Relaxed structures: MgZnSe2

In MgZnSe2, every Se atom was replaced by S or Te. Each began in the structure of MgZnSe2, and the atoms and the lattice relaxed within its symmetry.

MgZnS2 (P4/mmm), unstable to distortion according to a learned potential, relaxed in PBE:
{"group": "P4/mmm", "cell": {"a": 3.655, "c": 5.172}, "sites": [["Mg", "1d", 0.5, 0.5, 0.5], ["S", "1b", 0, 0, 0.5], ["S", "1c", 0.5, 0.5, 0], ["Zn", "1a", 0, 0, 0]]}

MgZnTe2 (P4/mmm), unstable to distortion according to a learned potential, relaxed in PBE:
{"group": "P4/mmm", "cell": {"a": 4.15, "c": 5.911}, "sites": [["Mg", "1d", 0.5, 0.5, 0.5], ["Te", "1b", 0, 0, 0.5], ["Te", "1c", 0.5, 0.5, 0], ["Zn", "1a", 0, 0, 0]]}

MgZnS2 (P4/mmm), held on the lattice of MgZnSe2, relaxed in PBE:
{"group": "P4/mmm", "cell": {"a": 3.848, "c": 5.446}, "sites": [["Mg", "1d", 0.5, 0.5, 0.5], ["S", "1b", 0, 0, 0.5], ["S", "1c", 0.5, 0.5, 0], ["Zn", "1a", 0, 0, 0]]}
